Computed properties of Ge4S2TeSe (Pc)

Ge4S2TeSe was derived from Ge2SSe (Pmn21; itself made from GeSe by substitution) by replacing 50% of the Se by Te in an ordered pattern.

Method
Quantum ESPRESSO relaxed the cell in rev-vdW-DF2, with GBRV 1.5 ultrasoft PBE pseudopotentials, cutoffs of 40 Ry for the orbitals and 320 Ry for the density, and Gaussian smearing of 0.02 eV. That geometry also served for the hybrid HSE06 (VASP).

Computing times, on virtual CPUs of a shared server
Method | k-points | One run
rev-vdW-DF2 (Quantum ESPRESSO) | 4×4×2 | 5.3 min on 8 CPUs
GLLB-SC (GPAW) | 4×4×2 | not given
HSE06 (VASP) | 2×2×1 | not given
One run is the wall time to compute the 16-atom cell from scratch, at fixed geometry with those k-points, plus any analysis of its bands, orbitals and charges, which differs between methods.

The HSE06 k-mesh misses a band edge, which was reached by a step of 0.38 eV along the rev-vdW-DF2 bands. Spin-orbit coupling is left out of the properties listed below, though the crystal holds Te. The formation energy's elemental references include the S8 molecule.

Structure
data_Ge4S2TeSe
_symmetry_space_group_name_H-M 'Pc'
_symmetry_Int_Tables_number 7
_cell_length_a 5.91
_cell_length_b 10.935
_cell_length_c 5.903
_cell_angle_alpha 90
_cell_angle_beta 98.16
_cell_angle_gamma 90
loop_
_atom_site_label
_atom_site_fract_x
_atom_site_fract_y
_atom_site_fract_z
S1 0.2653 0.0938 0.7388
S2 0.766 0.0952 0.2381
Ge1 0.0307 0.6255 0.444
Ge2 0.5572 0.3607 0.4605
Ge3 0.6934 0.1194 0.8095
Ge4 0.1934 0.1206 0.3126
Te1 0.4988 0.6103 0.4911
Se1 0.9952 0.6084 0.0054

Properties
Property | Method and value
Band gap (eV) | rev-vdW-DF2 gives 0.54, HSE06 gives 1.04
Formation energy (eV/atom) | rev-vdW-DF2 gives −0.251
Volume per atom (Å³) | rev-vdW-DF2 gives 23.60

In rev-vdW-DF2 the gap is indirect; the valence edge is mainly Te p, Se p and Ge s; the conduction edge is mainly Ge p.

Stability
Its rev-vdW-DF2 energy of mixing from Ge2SSe and Ge2STe in the Pmn21 structure is +7 meV/atom.